Relaxed structures: BaPt2In

Films of BaPt2In with (11-20) faces were cut to different thicknesses. Each has the bulk's composition, and bare surfaces. Indices refer to the conventional cell of the ordered crystal (R-3m). The in-plane lattice was held at the bulk's, and all atoms relaxed.

BaPt2In (R-3m), relaxed in PBEsol (Quantum ESPRESSO):
{"group": "R-3m", "cell": {"a": 4.623, "c": 16.309}, "sites": [["Ba", "3a", 0, 0, 0], ["In", "3b", 0, 0, 0.5], ["Pt", "6c", 0, 0, 0.1944]]}

The (11-20) surface of BaPt2In (R-3m), 4.6 Å film, relaxed in r2SCAN (VASP):
8
Lattice="7.706 -0.0076 0 -2.0574 5.7799 0 0 0 15.3127" pbc="T T F"
In -1.029 2.89 6.307
Ba 2.824 2.886 6.454
Pt 4.944 0.71 6.578
Pt 0.705 5.062 6.578
Pt 5.586 2.169 8.734
Pt 0.062 3.604 8.734
Ba 0 0 8.859
In 3.853 -0.004 9.005

The (11-20) surface of BaPt2In (R-3m), 4.6 Å film, relaxed in PBEsol (Quantum ESPRESSO):
8
Lattice="7.6196 0.013 0 -2.0189 5.7103 0 0 0 15.3127" pbc="T T F"
In -1.009 2.855 6.316
Ba 2.8 2.862 6.531
Pt 4.909 0.701 6.582
Pt 0.692 5.023 6.582
Pt 5.511 2.174 8.731
Pt 0.09 3.549 8.731
Ba 0 0 8.782
In 3.81 0.006 8.996

The (11-20) surface of BaPt2In (R-3m), 6.9 Å film, relaxed in r2SCAN (VASP):
12
Lattice="7.706 -0.0076 0 -2.0574 5.7799 0 0 0 17.6254" pbc="T T F"
Ba 2.824 2.886 6.387
In -1.029 2.89 6.53
Pt 5.009 0.74 6.558
Pt 0.64 5.032 6.558
Ba 0 0 8.813
In 3.853 -0.004 8.813
Pt 5.251 2.455 8.813
Pt 0.397 3.318 8.813
Pt 5.009 0.74 11.068
In -1.029 2.89 11.095
Pt 0.64 5.032 11.068
Ba 2.824 2.886 11.239

The (11-20) surface of BaPt2In (R-3m), 6.9 Å film, relaxed in PBEsol (Quantum ESPRESSO):
12
Lattice="7.6196 0.013 0 -2.0189 5.7103 0 0 0 17.6254" pbc="T T F"
Ba 2.8 2.862 6.416
In -1.009 2.855 6.521
Pt 4.957 0.741 6.569
Pt 0.644 4.982 6.569
Ba 0 0 8.813
In 3.81 0.006 8.813
Pt 5.228 2.418 8.813
Pt 0.373 3.305 8.813
Pt 4.957 0.741 11.056
In -1.009 2.855 11.104
Pt 0.644 4.982 11.056
Ba 2.8 2.862 11.209

The (11-20) surface of BaPt2In (R-3m), 9.3 Å film, relaxed in r2SCAN (VASP):
16
Lattice="7.706 -0.0076 0 -2.0574 5.7799 0 0 0 19.938" pbc="T T F"
Ba 2.824 2.886 6.352
In -1.029 2.89 6.459
Pt 4.982 0.752 6.583
Pt 0.667 5.02 6.583
Ba 0 0 8.742
Pt 5.31 2.348 8.8
Pt 0.339 3.424 8.8
In 3.853 -0.004 8.909
In -1.029 2.89 11.029
Pt 5.22 0.53 11.138
Pt 0.428 5.242 11.138
Ba 2.824 2.886 11.197
Pt 5.549 2.126 13.355
Pt 0.1 3.646 13.355
In 3.853 -0.004 13.479
Ba 0 0 13.586

The (11-20) surface of BaPt2In (R-3m), 9.3 Å film, relaxed in PBEsol (Quantum ESPRESSO):
16
Lattice="7.6196 0.013 0 -2.0189 5.7103 0 0 0 19.938" pbc="T T F"
Ba 2.8 2.862 6.392
In -1.009 2.855 6.468
Pt 4.937 0.747 6.599
Pt 0.663 4.976 6.599
Ba 0 0 8.741
Pt 5.273 2.326 8.808
Pt 0.328 3.397 8.808
In 3.81 0.006 8.905
In -1.009 2.855 11.033
Pt 5.147 0.548 11.13
Pt 0.453 5.175 11.13
Ba 2.8 2.862 11.197
Pt 5.482 2.128 13.339
Pt 0.118 3.596 13.339
Ba 0 0 13.546
In 3.81 0.006 13.47
